CaGdNi8B2 (P6/mmm)

The starting structure is that of CaNi4B (P6/mmm), with the Ca on one of its sites replaced by Gd.

VASP relaxed the atoms and the lattice in PBE+U, with PBE PAW potentials (B, Ca_pv, Ni_pv, Gd), a 520 eV cutoff, Gaussian smearing of 0.1 eV, U = 6 eV on Gd f and 6×6×4 k-points along the computed cell's own vectors. The spins are collinear and spin–orbit coupling is left out, so no moment has an orbital part. An atom's moment is the part within a sphere round it, so the atoms' moments needn't add up to the cell's. In a test, a search of spin orders like the one below ended with antiparallel spins for three in four known antiferromagnets, and with parallel ones for seven in eight ferromagnets.

Computing times, on virtual CPUs of a shared server
Method | k-points | Work | Runs | Total CPU time
PBE+U (VASP) | 6×6×4 | 1 cell of 12 atoms, relaxed | 5 | 35 h
A total includes any relaxation, mostly from another method's geometry, and further runs for band edges, spin states, other properties or references, whose cells and meshes can differ.

The PBE+U formation energy is against the pure elements, each relaxed by the same method, and has no fitted corrections. In a test on known compounds, such values lay typically 0.05 eV per atom from measured enthalpies, and over 0.18 in one case of ten. It doesn't show whether the crystal is stable against other compounds.

The crystal is hexagonal, P6/mmm (No. 191), with a = 5.013 Å, c = 6.923 Å. These and the sites are of the conventional cell, and the computed one has 12 atoms.

Element | Site | Position | Spin moment in PBE+U (μB)
B | 2c | 1/3, 2/3, 0 | 0.00
Ca | 1b | 0, 0, 1/2 | 0.01
Ni | 6i | 0, 1/2, 0.2069 | −0.01
Ni | 2d | 1/3, 2/3, 1/2 | 0.02
Gd | 1a | 0, 0, 0 | 6.89

Property | Method and value
Net spin moment of the 12-atom cell | PBE+U gives 7.16 μB
Formation energy | PBE+U gives −0.369 eV/atom
Volume | PBE+U gives 12.56 Å³ per atom

In PBE+U the state given has parallel spins, and no gap or one of under 0.1 eV. Its spins started with sizes of 1.5 μB on Ni and 7 μB on Gd. The crystal was first relaxed from a start with the spin of Gd opposed to those of the 3d metals, and two other patterns of signs were then tried at that geometry. The first state is the one given. The nearest other had antiparallel spins that cancel, and lay 3 meV per atom of Gd above it. So small a difference leaves the true order open. The relaxation kept the symmetry of the atoms and their starting spins. Any distortions of under 0.02 Å were then averaged out.